Relaxed structures: HgZnSe2

Films of HgZnSe2 with (10-10) faces were cut to different thicknesses. Each has the bulk's composition, and bare surfaces. Indices refer to the conventional cell of the ordered crystal (P63mc). The in-plane lattice was held at the bulk's, and all atoms relaxed.

HgZnSe2 (P63mc), relaxed in PBEsol (GPAW):
{"group": "P6_3mc", "cell": {"a": 4.146, "c": 13.708}, "sites": [["Hg", "2b", "1/3", "2/3", 0.2546], ["Se", "2a", 0, 0, 0.1756], ["Se", "2b", "1/3", "2/3", 0.4465], ["Zn", "2a", 0, 0, 0.4984]]}

The (10-10) surface of HgZnSe2 (P63mc), 3.6 Å film, relaxed in PBEsol (GPAW):
8
Lattice="4.1464 0 0 0 13.7079 0 0 0 15.3969" pbc="T T F"
Se 2.073 11.266 6.359
Se 0 1.065 6.667
Zn 2.073 13.574 6.892
Hg 0 10.079 7.361
Hg 0 3.225 8.035
Zn 2.073 6.72 8.505
Se 0 7.919 8.73
Se 2.073 4.412 9.038

The (10-10) surface of HgZnSe2 (P63mc), 7.2 Å film, relaxed in PBEsol (GPAW):
16
Lattice="4.1464 0 0 0 13.7079 0 0 0 18.9922" pbc="T T F"
Se 0 0.634 6.403
Hg 0 3.017 7.124
Se 2.073 11.157 7.417
Se 2.073 4.616 7.48
Zn 2.073 13.584 7.53
Zn 2.073 6.77 8.528
Hg 0 10.693 8.877
Se 0 7.787 9.156
Se 2.073 0.933 9.836
Hg 2.073 3.839 10.115
Zn 0 13.624 10.464
Zn 0 6.73 11.462
Se 0 11.47 11.512
Se 0 4.303 11.575
Hg 2.073 9.871 11.868
Se 2.073 7.488 12.589

The (10-10) surface of HgZnSe2 (P63mc), 10.8 Å film, relaxed in PBEsol (GPAW):
24
Lattice="4.1464 0 0 0 13.7079 0 0 0 22.5875" pbc="T T F"
Se 0 0.636 6.444
Hg 0 3.011 7.15
Se 2.073 11.158 7.225
Zn 2.073 13.561 7.544
Se 2.073 4.581 7.565
Zn 2.073 6.715 8.617
Hg 0 10.725 8.68
Se 0 7.806 9.157
Se 2.073 0.728 9.94
Hg 2.073 3.37 10.092
Zn 0 0.071 11.125
Se 0 4.462 11.335
Se 0 11.316 11.253
Zn 0 6.925 11.462
Hg 2.073 10.224 12.496
Se 2.073 7.582 12.648
Se 0 0.953 13.431
Hg 0 3.872 13.907
Zn 2.073 13.569 13.97
Zn 2.073 6.708 15.044
Se 2.073 11.435 15.023
Se 2.073 4.304 15.363
Hg 0 9.865 15.438
Se 0 7.49 16.144
